Crystal record: SmY2Fe2Co7 (R-3m)

The starting structure is that of YCo3 (R-3m), with the Y on one of its sites replaced by Sm, and the Co on one of its sites replaced by Fe.

VASP relaxed the atoms and the lattice in PBE, with PBE PAW potentials (Fe_pv, Co, Y_sv, Sm_3), a 520 eV cutoff, Gaussian smearing of 0.1 eV and 6×6×6 k-points along the computed cell's own vectors. The spins are collinear and spin–orbit coupling is left out, so no moment has an orbital part. An atom's moment is the part within a sphere round it, so the atoms' moments needn't add up to the cell's. In a test, such moments on V to Ni lay typically 0.2 to 0.4 μB from measured ordered moments. In a test, a search of spin orders like the one below ended with antiparallel spins for three in four known antiferromagnets, and with parallel ones for seven in eight ferromagnets.

Computing times, on virtual CPUs of a shared server
Method | k-points | Work | Runs | Total CPU time
PBE (VASP) | 6×6×6 | 1 cell of 12 atoms, relaxed | 7 | 12 h
A total includes any relaxation, mostly from another method's geometry, and further runs for band edges, spin states, other properties or references, whose cells and meshes can differ.

The 4f electrons of Sm are frozen in the core, as in Sm³⁺, so no computed moment includes theirs. By Hund's rules the free ion has 0.71 μB, from spin and orbit together, and a crystal's field can lower that. The PBE formation energy is against the pure elements, each relaxed by the same method, and has no fitted corrections. In a test on known compounds, such values lay typically 0.05 eV per atom from measured enthalpies, and over 0.18 in one case of ten. It doesn't show whether the crystal is stable against other compounds.

The crystal is trigonal, R-3m (No. 166, hexagonal axes), with a = 5.109 Å, c = 23.695 Å. These and the sites are of the conventional cell, and the computed one has 12 atoms.

Element | Site | Position | Spin moment in PBE, without the 4f electrons of Sm (μB)
Fe | 6c | 0, 0, 0.3335 | 2.56
Co | 18h | 0.5003, 0.0006, 0.0821 | 1.27
Co | 3b | 0, 0, 1/2 | 1.42
Y | 6c | 0, 0, 0.1412 | −0.34
Sm | 3a | 0, 0, 0 | −0.22

Property | Method and value
Net spin moment of the 12-atom cell, without the 4f electrons of Sm | PBE gives 12.73 μB
Formation energy | PBE gives −0.153 eV/atom
Volume | PBE gives 14.88 Å³ per atom

In PBE the state given has parallel spins, and no gap or one of under 0.1 eV. Its spins started with sizes of 3 μB on Fe and 2.5 μB on Co. The crystal was first relaxed from a start with parallel spins, and two other patterns of signs were then tried at that geometry. The first state is the one given. The nearest other had antiparallel spins that cancel, and lay 33 meV per atom of Co or Fe above it. An order that wasn't tried may lie lower. The relaxation kept the symmetry of the atoms and their starting spins. Any distortions of under 0.02 Å were then averaged out.